Relaxed structures: NbVB

One point defect at a time was put into NbVB: B vacancy; Nb vacancy; N interstitial. The perfect cell has 30 atoms. Its lattice was held, and the atoms relaxed.

NbVB (I4/mmm), relaxed in PBEsol:
{"group": "I4/mmm", "cell": {"a": 3.297, "c": 13.033}, "sites": [["B", "4e", 0, 0, 0.3705], ["Nb", "4e", 0, 0, 0.1796], ["V", "4c", 0, 0.5, 0]]}

NbVB (I4/mmm), relaxed in r2SCAN+SOC:
{"group": "I4/mmm", "cell": {"a": 3.319, "c": 13.119}, "sites": [["B", "4e", 0, 0, 0.3706], ["Nb", "4e", 0, 0, 0.1794], ["V", "4c", 0, 0.5, 0]]}

A neutral B vacancy in NbVB (I4/mmm), 30-atom cell, relaxed in r2SCAN:
{"group": "I4", "cell": {"a": 7.422, "c": 13.118}, "sites": [["B", "2a", 0, 0, 0.5733], ["B", "8c", 0.0996, 0.6994, 0.0703], ["B", "8c", 0.1045, 0.6985, 0.3298], ["Nb", "2a", 0, 0, 0.0221], ["Nb", "2a", 0, 0, 0.3789], ["Nb", "8c", 0.1004, 0.7004, 0.5206], ["Nb", "8c", 0.1036, 0.6917, 0.8792], ["V", "4b", 0, 0.5, 0.1995], ["V", "8c", 0.1, 0.1996, 0.1993], ["V", "8c", 0.1003, 0.2016, 0.7001]]}

A neutral B vacancy in NbVB (I4/mmm), 30-atom cell, relaxed in PBEsol:
{"group": "I4", "cell": {"a": 7.373, "c": 13.033}, "sites": [["B", "2a", 0, 0, 0.5729], ["B", "8c", 0.0996, 0.6995, 0.0703], ["B", "8c", 0.1043, 0.6986, 0.3299], ["Nb", "2a", 0, 0, 0.0217], ["Nb", "2a", 0, 0, 0.379], ["Nb", "8c", 0.1004, 0.7003, 0.5204], ["Nb", "8c", 0.1033, 0.6928, 0.8794], ["V", "4b", 0, 0.5, 0.1996], ["V", "8c", 0.1001, 0.2013, 0.7], ["V", "8c", 0.1004, 0.1996, 0.1994]]}

A neutral B vacancy in NbVB (I4/mmm), 30-atom cell, relaxed in r2SCAN+SOC:
{"group": "I4", "cell": {"a": 7.421, "c": 13.119}, "sites": [["B", "2a", 0, 0, 0.5733], ["B", "8c", 0.0996, 0.6994, 0.0703], ["B", "8c", 0.1045, 0.6985, 0.3298], ["Nb", "2a", 0, 0, 0.0223], ["Nb", "2a", 0, 0, 0.3789], ["Nb", "8c", 0.1004, 0.7004, 0.5206], ["Nb", "8c", 0.1036, 0.6917, 0.8792], ["V", "4b", 0, 0.5, 0.1995], ["V", "8c", 0.1001, 0.1996, 0.1993], ["V", "8c", 0.1003, 0.2016, 0.7]]}

A neutral Nb vacancy in NbVB (I4/mmm), 30-atom cell, relaxed in r2SCAN:
{"group": "I4", "cell": {"a": 7.422, "c": 13.118}, "sites": [["B", "2a", 0, 0, 0.5704], ["B", "2a", 0, 0, 0.8239], ["B", "8c", 0.0995, 0.7001, 0.3289], ["B", "8c", 0.1025, 0.6898, 0.0712], ["Nb", "2a", 0, 0, 0.379], ["Nb", "8c", 0.099, 0.7031, 0.8818], ["Nb", "8c", 0.1028, 0.6998, 0.5202], ["V", "4b", 0, 0.5, 0.2015], ["V", "8c", 0.0981, 0.1998, 0.1994], ["V", "8c", 0.1016, 0.2001, 0.6992]]}

A neutral Nb vacancy in NbVB (I4/mmm), 30-atom cell, relaxed in PBEsol:
{"group": "I4", "cell": {"a": 7.373, "c": 13.033}, "sites": [["B", "2a", 0, 0, 0.5703], ["B", "2a", 0, 0, 0.8238], ["B", "8c", 0.0995, 0.7, 0.3291], ["B", "8c", 0.1023, 0.6911, 0.071], ["Nb", "2a", 0, 0, 0.3795], ["Nb", "8c", 0.0991, 0.7028, 0.8818], ["Nb", "8c", 0.1024, 0.6998, 0.52], ["V", "4b", 0, 0.5, 0.2014], ["V", "8c", 0.0979, 0.1995, 0.1995], ["V", "8c", 0.1017, 0.2001, 0.6993]]}

A neutral Nb vacancy in NbVB (I4/mmm), 30-atom cell, relaxed in r2SCAN+SOC:
{"group": "I4", "cell": {"a": 7.421, "c": 13.119}, "sites": [["B", "2a", 0, 0, 0.5704], ["B", "2a", 0, 0, 0.824], ["B", "8c", 0.0996, 0.7002, 0.3289], ["B", "8c", 0.1025, 0.6898, 0.0712], ["Nb", "2a", 0, 0, 0.379], ["Nb", "8c", 0.099, 0.7031, 0.8818], ["Nb", "8c", 0.1028, 0.6998, 0.5202], ["V", "4b", 0, 0.5, 0.2015], ["V", "8c", 0.098, 0.1999, 0.1993], ["V", "8c", 0.1016, 0.2001, 0.6993]]}

A neutral N interstitial in NbVB (I4/mmm), 30-atom cell, relaxed in r2SCAN:
31
Lattice="3.3193 6.6386 0 6.6386 -3.3193 0 -1.6597 4.979 -6.559" pbc="T T T"
V 5.005 3.332 -6.552
V -0.052 4.903 -6.554
V 6.581 5.036 -6.55
V 1.714 3.308 -6.545
V 3.337 5.016 -6.538
V 5.032 6.682 -6.538
V 3.322 8.278 -6.534
V 6.686 8.297 -6.537
V 1.669 9.918 -6.539
N 2.628 6.642 -5.442
B 6.589 3.288 -4.879
B 3.374 3.36 -4.866
B 0.041 3.299 -4.848
B 6.693 6.639 -4.826
B 3.686 6.647 -4.559
Nb 5.014 1.635 -4.189
Nb 1.684 5.015 -4.234
Nb 1.687 8.255 -4.221
Nb 5.09 8.375 -4.169
Nb 5.081 4.931 -4.144
Nb 3.341 -0.004 -2.319
Nb 6.624 0.014 -2.339
Nb 3.333 3.326 -2.33
Nb 6.661 3.315 -2.33
Nb 3.343 6.622 -2.263
B 1.603 1.67 -1.753
B 4.991 1.668 -1.702
B 5.01 4.945 -1.66
B 1.668 4.98 -1.685
B 8.319 5.001 -1.67
V 3.061 1.658 -0.167

A neutral N interstitial in NbVB (I4/mmm), 30-atom cell, relaxed in PBEsol:
31
Lattice="3.2974 6.5949 0 6.5949 -3.2974 0 -1.6487 4.9461 -6.5164" pbc="T T T"
V 1.704 3.287 -6.5
V 4.965 3.323 -6.513
V -0.066 4.866 -6.511
V 3.314 5.028 -6.474
V 6.541 5.001 -6.508
V 5.047 6.644 -6.512
V 3.302 8.178 -6.472
V 6.666 8.251 -6.497
V 1.666 9.839 -6.495
N 2.543 6.597 -5.365
B 0.04 3.274 -4.816
B 3.351 3.344 -4.833
B 6.529 3.263 -4.847
B 6.655 6.594 -4.794
B 3.692 6.603 -4.584
Nb 4.98 1.626 -4.153
Nb 1.667 4.981 -4.201
Nb 1.673 8.196 -4.184
Nb 5.047 4.899 -4.111
Nb 5.059 8.32 -4.145
Nb 3.316 -0.003 -2.305
Nb 6.581 0.018 -2.331
Nb 3.317 3.301 -2.32
Nb 6.622 3.292 -2.316
Nb 3.326 6.577 -2.263
B 1.582 1.662 -1.757
B 4.959 1.656 -1.671
B 1.671 4.947 -1.685
B 8.265 4.977 -1.657
B 4.981 4.903 -1.644
V 3.01 1.642 -0.175

A neutral N interstitial in NbVB (I4/mmm), 30-atom cell, relaxed in r2SCAN+SOC:
31
Lattice="3.319 6.6379 0 6.6379 -3.319 0 -1.6595 4.9784 -6.5596" pbc="T T T"
V 5.005 3.331 -6.552
V -0.051 4.903 -6.554
V 6.58 5.035 -6.551
V 1.713 3.308 -6.546
V 3.336 5.013 -6.539
V 5.03 6.681 -6.538
V 3.322 8.279 -6.535
V 6.684 8.296 -6.537
V 1.668 9.918 -6.539
N 2.631 6.641 -5.444
B 6.59 3.287 -4.879
B 3.373 3.36 -4.866
B 0.041 3.298 -4.849
B 6.692 6.639 -4.826
B 3.685 6.647 -4.557
Nb 5.013 1.634 -4.19
Nb 1.685 5.014 -4.234
Nb 1.687 8.254 -4.222
Nb 5.09 8.374 -4.169
Nb 5.081 4.931 -4.144
Nb 3.341 -0.004 -2.319
Nb 6.624 0.014 -2.339
Nb 3.333 3.325 -2.33
Nb 6.659 3.315 -2.33
Nb 3.342 6.622 -2.263
B 1.603 1.67 -1.753
B 4.99 1.668 -1.703
B 5.009 4.945 -1.661
B 1.667 4.98 -1.685
B 8.317 5 -1.67
V 3.062 1.658 -0.167
